LaInGe (P63/mmc)

LaInGe was modelled from LaAuGe (P63mc) by replacing Au by In.

How was it computed?
We optimised the atoms and lattice with plane-wave PBEsol, keeping the symmetry. For comparison we relaxed it with the machine-learned potential PET-OMAD-S.

Computing times, on virtual CPUs of a shared Intel Xeon (Granite Rapids) server
Method | k-points | One run
PBEsol | 10×10×5 | 40 s on 1 CPU
r2SCAN | 10×10×5 | 2 min on 2 CPUs
PET-OMAD-S | n/a | under 1 s on 1 CPU
One run is the wall time to compute the 6-atom cell from scratch, at fixed geometry with those k-points, plus any analysis of its bands, orbitals and charges, which differs between methods.

A machine-learned potential finds that this structure, once disturbed, distorts and gains at least 47 meV per atom. The plasma energy is the unscreened one, from the bands' slopes on the Fermi surface, which was sampled on a fine grid of its own, and not on the k-mesh. It is not the plasmon's energy, which is shifted by transitions between bands. Among metals that have been measured, Drude fits to optical data mostly come within 10% of such values for simple and noble metals. They are up to about 40% lower for transition metals and their compounds, and lower still for strongly correlated ones. The mean over directions is a root mean square. The product ρλ of resistivity and mean free path follows from the Fermi surface alone, which was sampled on a fine grid of its own, and not on the k-mesh. It assumes one mean free path λ for all electrons, and gives neither ρ nor λ by itself. The smaller it is, the less resistivity a thin film's or wire's surfaces add. As a guide to real films it is rough: among metals that have been measured, fits to resistivity against thickness match it for some, and are larger for most, at times tenfold. The mean over directions is a harmonic one.

What does the calculation predict?
Method | Formation energy (eV/atom) | Volume per atom (Å³) | Drude plasma energy (mean over directions), in eV | Resistivity times mean free path, ρλ (mean over directions), in 10⁻¹⁶ Ω m²
PBEsol | −0.594 | 25.28 | 2.89 | 36.4
PET-OMAD-S | −0.535 | 25.91 | n/a | n/a

It has no band gap in PBEsol.

What is known of its stability?
At 0 K, PBEsol finds it unstable, with imaginary vibration at the zone centre (down to 53i cm⁻¹).

Where are the atoms?
The crystal is hexagonal (P63/mmc). Its primitive cell in POSCAR format:
LaInGe
1.0
4.5446 0 0
-2.2723 3.9357 0
0 0 8.4787
Ge La In
2 2 2
Direct
0.3333 0.6667 0.7624
0.6667 0.3333 0.2624
0 0 0.0124
0 0 0.5124
0.6667 0.3333 0.7624
0.3333 0.6667 0.2624